Relaxed structures: Fe2CoGa

In Fe2CoGa, one Ga atom in 8 was replaced by Si or Sn. All runs used one cell of 32 atoms, in which the atoms and the lattice relaxed.

Si substituting for Ga in Fe2CoGa (P4/mmm), 1 in 8, spin-polarized, relaxed in PBEsol:
{"group": "I4/mmm", "cell": {"a": 9.938, "c": 7.386}, "sites": [["Co", "8i", 0, 0.2459, 0], ["Co", "8j", 0, 0.2497, 0.5], ["Fe", "16k", 0.1252, 0.3748, 0.25], ["Fe", "16m", 0.124, 0.124, 0.2481], ["Ga", "2b", 0, 0, 0.5], ["Ga", "4c", 0, 0.5, 0], ["Ga", "8h", 0.2491, 0.2491, 0.5], ["Si", "2a", 0, 0, 0]]}

Si substituting for Ga in Fe2CoGa (P4/mmm), 1 in 8, spin-polarized, relaxed in r2SCAN:
{"group": "I4/mmm", "cell": {"a": 10.154, "c": 7.425}, "sites": [["Co", "8i", 0, 0.2476, 0], ["Co", "8j", 0, 0.2497, 0.5], ["Fe", "16k", 0.1253, 0.3747, 0.25], ["Fe", "16m", 0.124, 0.124, 0.2478], ["Ga", "2b", 0, 0, 0.5], ["Ga", "4c", 0, 0.5, 0], ["Ga", "8h", 0.2488, 0.2488, 0.5], ["Si", "2a", 0, 0, 0]]}

Sn substituting for Ga in Fe2CoGa (P4/mmm), 1 in 8, spin-polarized, relaxed in PBEsol:
{"group": "I4/mmm", "cell": {"a": 10.02, "c": 7.439}, "sites": [["Co", "8i", 0, 0.2559, 0], ["Co", "8j", 0, 0.2512, 0.5], ["Fe", "16k", 0.1246, 0.3754, 0.25], ["Fe", "16m", 0.1275, 0.1275, 0.2573], ["Ga", "2b", 0, 0, 0.5], ["Ga", "4c", 0, 0.5, 0], ["Ga", "8h", 0.2476, 0.2476, 0], ["Sn", "2a", 0, 0, 0]]}

Sn substituting for Ga in Fe2CoGa (P4/mmm), 1 in 8, spin-polarized, relaxed in r2SCAN:
{"group": "I4/mmm", "cell": {"a": 10.246, "c": 7.486}, "sites": [["Co", "8i", 0, 0.255, 0], ["Co", "8j", 0, 0.2511, 0.5], ["Fe", "16k", 0.1247, 0.3753, 0.25], ["Fe", "16m", 0.1276, 0.1276, 0.2569], ["Ga", "2b", 0, 0, 0.5], ["Ga", "4c", 0, 0.5, 0], ["Ga", "8h", 0.2479, 0.2479, 0], ["Sn", "2a", 0, 0, 0]]}
